Relaxed structures: LuScTa2O8

One point defect at a time was put into LuScTa2O8: O vacancy (site 1 of 4); Ta vacancy (site 1 of 2); Lu interstitial. The perfect cell has 24 atoms. Its lattice was held, and the atoms relaxed.

LuScTa2O8 (C2), relaxed in r2SCAN (VASP):
{"group": "C2", "cell": {"a": 6.85, "b": 10.725, "c": 4.993, "beta": 131.22}, "sites": [["Lu", "2b", 0, 0.6313, 0.5], ["O", "4c", 0.1606, 0.2145, 0.4075], ["O", "4c", 0.1719, 0.7895, 0.9183], ["O", "4c", 0.2465, 0.0305, 0.9719], ["O", "4c", 0.2488, 0.9668, 0.4794], ["Sc", "2a", 0, 0.3661, 0], ["Ta", "2a", 0, 0.8964, 0], ["Ta", "2b", 0, 0.1035, 0.5]]}

LuScTa2O8 (C2), relaxed in PBEsol (VASP):
{"group": "C2", "cell": {"a": 6.8, "b": 10.668, "c": 4.973, "beta": 131.06}, "sites": [["Lu", "2b", 0, 0.6321, 0.5], ["O", "4c", 0.1596, 0.2155, 0.4058], ["O", "4c", 0.1719, 0.7887, 0.9177], ["O", "4c", 0.2465, 0.0298, 0.9757], ["O", "4c", 0.2484, 0.9675, 0.4829], ["Sc", "2a", 0, 0.3649, 0], ["Ta", "2a", 0, 0.8977, 0], ["Ta", "2b", 0, 0.1021, 0.5]]}

A neutral O vacancy (site 1 of 4) in LuScTa2O8 (C2), 24-atom cell, relaxed in r2SCAN (VASP):
23
Lattice="0.1401 -5.3625 3.7549 0.1401 5.3625 3.7549 -6.8499 0 0.0097" pbc="T T T"
O -6.737 -0.351 1.817
Ta -1.654 1.089 1.918
Lu -5.1 1.429 1.875
O -6.451 -3.078 2.229
O -3.074 2.25 2.228
O -1.827 -2.226 3.387
O -5.265 3.107 3.438
O -4.885 -5.05 3.691
O -1.531 0.324 3.688
Sc -3.261 3.925 3.735
Sc -6.685 -1.456 3.757
Ta -3.26 -1.089 3.751
Ta -6.696 4.239 3.778
O -1.765 -5.076 3.923
O -5.041 0.35 3.855
O -4.733 -2.229 4.048
O -1.286 3.071 4.023
O -0.111 -3.075 5.229
O -3.527 2.352 5.302
O -3.159 -0.329 5.567
Ta -4.889 1.1 5.647
O 0.15 -0.342 5.747
Lu -1.501 1.416 5.665

A neutral O vacancy (site 1 of 4) in LuScTa2O8 (C2), 24-atom cell, relaxed in PBEsol (VASP):
23
Lattice="0.1388 -5.3342 3.7497 0.1388 5.3342 3.7497 -6.7999 0 0.0103" pbc="T T T"
O -6.699 -0.341 1.827
Ta -1.638 1.076 1.913
Lu -5.06 1.423 1.876
O -6.402 -3.05 2.233
O -3.051 2.249 2.228
O -1.812 -2.219 3.377
O -5.226 3.084 3.432
O -4.859 -5.033 3.698
Sc -6.633 -1.457 3.745
O -1.535 0.319 3.69
Sc -3.237 3.893 3.741
Ta -3.238 -1.074 3.753
O -4.994 0.34 3.838
Ta -6.647 4.233 3.772
O -1.744 -5.058 3.907
O -4.7 -2.228 4.045
O -1.277 3.046 4.017
O -0.109 -3.047 5.212
O -3.503 2.351 5.288
O -3.145 -0.323 5.572
Ta -4.854 1.079 5.639
O 0.159 -0.331 5.725
Lu -1.489 1.414 5.653

A neutral Ta vacancy (site 1 of 2) in LuScTa2O8 (C2), 24-atom cell, spin-polarized, relaxed in r2SCAN (VASP):
23
Lattice="0.1401 -5.3625 3.7549 0.1401 5.3625 3.7549 -6.8499 0 0.0097" pbc="T T T"
O -3.327 -0.211 1.724
O -6.748 -0.311 1.797
Ta -1.757 0.985 1.922
Lu -5.011 1.319 1.924
O -3.027 2.335 2.227
O -6.378 -2.981 2.333
O -1.51 -2.428 3.429
O -5.297 3.072 3.395
O -5.047 -5.063 3.709
O -1.385 0.359 3.66
O -1.522 -5.063 3.81
Sc 0.14 -1.17 3.755
Sc -3.285 3.857 3.76
Ta 0.14 4.26 3.755
O -5.185 0.359 3.859
O -5.06 -2.428 4.09
O -1.273 3.072 4.124
O -0.192 -2.981 5.186
O -3.542 2.335 5.292
Ta -4.813 0.985 5.597
Lu -1.558 1.319 5.596
O 0.178 -0.311 5.723
O -3.243 -0.211 5.795

A neutral Ta vacancy (site 1 of 2) in LuScTa2O8 (C2), 24-atom cell, spin-polarized, relaxed in PBEsol (VASP):
23
Lattice="0.1388 -5.3342 3.7497 0.1388 5.3342 3.7497 -6.7999 0 0.0103" pbc="T T T"
O -3.306 -0.205 1.717
O -6.709 -0.291 1.806
Ta -1.739 0.961 1.927
Lu -4.964 1.318 1.916
O -2.994 2.335 2.24
O -6.304 -2.936 2.321
O -1.491 -2.426 3.395
O -5.256 3.047 3.375
O -5.023 -5.049 3.713
Sc 0.139 -1.196 3.75
O -1.384 0.343 3.673
Ta 0.139 4.252 3.75
O -1.5 -5.049 3.797
O -5.139 0.343 3.837
Sc -3.261 3.84 3.755
O -5.032 -2.426 4.114
O -1.266 3.047 4.135
O -0.219 -2.936 5.189
O -3.528 2.335 5.27
Ta -4.783 0.961 5.583
Lu -1.559 1.318 5.594
O 0.187 -0.291 5.704
O -3.217 -0.205 5.792

A neutral Lu interstitial in LuScTa2O8 (C2), 24-atom cell, relaxed in r2SCAN (VASP):
25
Lattice="0.1401 -5.3625 3.7549 0.1401 5.3625 3.7549 -6.8499 0 0.0097" pbc="T T T"
O -0.096 2.132 1.493
Lu -4.774 1.517 1.687
Ta -1.75 1.099 1.795
O -3.32 -0.348 1.859
O -0.018 -0.381 2.015
O -6.614 -3.23 2.271
O -2.957 2.454 2.315
O -5.386 3.112 3.382
O -1.898 -2.262 3.595
O -1.529 -5.135 3.73
O -5.041 -5.135 3.789
Sc 0.14 -1.788 3.755
Ta -3.285 -0.944 3.76
O -4.745 0.471 3.754
O -1.824 0.471 3.766
Lu 0.14 1.367 3.755
Sc -3.285 3.902 3.76
Ta 0.14 4.477 3.755
O -4.671 -2.262 3.924
O -1.184 3.112 4.138
O -3.613 2.454 5.204
O -6.551 -0.381 5.505
O -3.249 -0.348 5.66
Ta -4.819 1.099 5.724
Lu -1.795 1.517 5.833

A neutral Lu interstitial in LuScTa2O8 (C2), 24-atom cell, relaxed in PBEsol (VASP):
25
Lattice="0.1388 -5.3342 3.7497 0.1388 5.3342 3.7497 -6.7999 0 0.0103" pbc="T T T"
Lu -4.738 1.517 1.685
O -3.303 -0.348 1.847
Ta -1.734 1.066 1.785
O -0.037 -0.365 2.015
O -6.561 -3.206 2.266
O -2.921 2.434 2.315
O -5.334 3.101 3.36
O -1.882 -2.257 3.591
O -1.538 -5.115 3.712
Sc 0.139 -1.773 3.75
O -4.721 0.471 3.746
Lu 0.139 1.378 3.75
Ta 0.139 4.457 3.75
O -4.984 -5.115 3.797
Ta -3.261 -0.931 3.755
O -1.801 0.471 3.763
Sc -3.261 3.875 3.755
O -4.641 -2.257 3.919
O -1.189 3.101 4.149
O 0.039 -3.206 5.243
O -3.601 2.434 5.195
O -6.485 -0.365 5.495
O -3.22 -0.348 5.662
Ta -4.788 1.066 5.724
Lu -1.784 1.517 5.825
